Relaxed structures: TlBiS2

In TlBiS2, every S atom was replaced by Se or Te. Each began in the structure of TlBiS2, and the atoms and the lattice relaxed within its symmetry.

TlBiSe2 (R-3m), relaxed in WC (GPAW):
{"group": "R-3m", "cell": {"a": 4.24, "c": 22.096}, "sites": [["Bi", "3a", 0, 0, 0], ["Se", "6c", 0, 0, 0.2587], ["Tl", "3b", 0, 0, 0.5]]}

TlBiSe2 (R-3m), relaxed in LDA (SIESTA):
{"group": "R-3m", "cell": {"a": 4.245, "c": 21.961}, "sites": [["Bi", "3a", 0, 0, 0], ["Se", "6c", 0, 0, 0.258], ["Tl", "3b", 0, 0, 0.5]]}

TlBiTe2 (R-3m), relaxed in WC (GPAW):
{"group": "R-3m", "cell": {"a": 4.497, "c": 22.973}, "sites": [["Bi", "3a", 0, 0, 0], ["Te", "6c", 0, 0, 0.2564], ["Tl", "3b", 0, 0, 0.5]]}

TlBiTe2 (R-3m), relaxed in LDA (SIESTA):
{"group": "R-3m", "cell": {"a": 4.494, "c": 22.765}, "sites": [["Bi", "3a", 0, 0, 0], ["Te", "6c", 0, 0, 0.2555], ["Tl", "3b", 0, 0, 0.5]]}

TlBiSe2 (R-3m), held on the lattice of TlBiS2, relaxed in WC (GPAW):
{"group": "R-3m", "cell": {"a": 4.086, "c": 21.626}, "sites": [["Bi", "3a", 0, 0, 0], ["Se", "6c", 0, 0, 0.2557], ["Tl", "3b", 0, 0, 0.5]]}

TlBiSe2 (R-3m), held on the lattice of TlBiS2, relaxed in LDA (SIESTA):
{"group": "R-3m", "cell": {"a": 4.087, "c": 21.342}, "sites": [["Bi", "3a", 0, 0, 0], ["Se", "6c", 0, 0, 0.2548], ["Tl", "3b", 0, 0, 0.5]]}
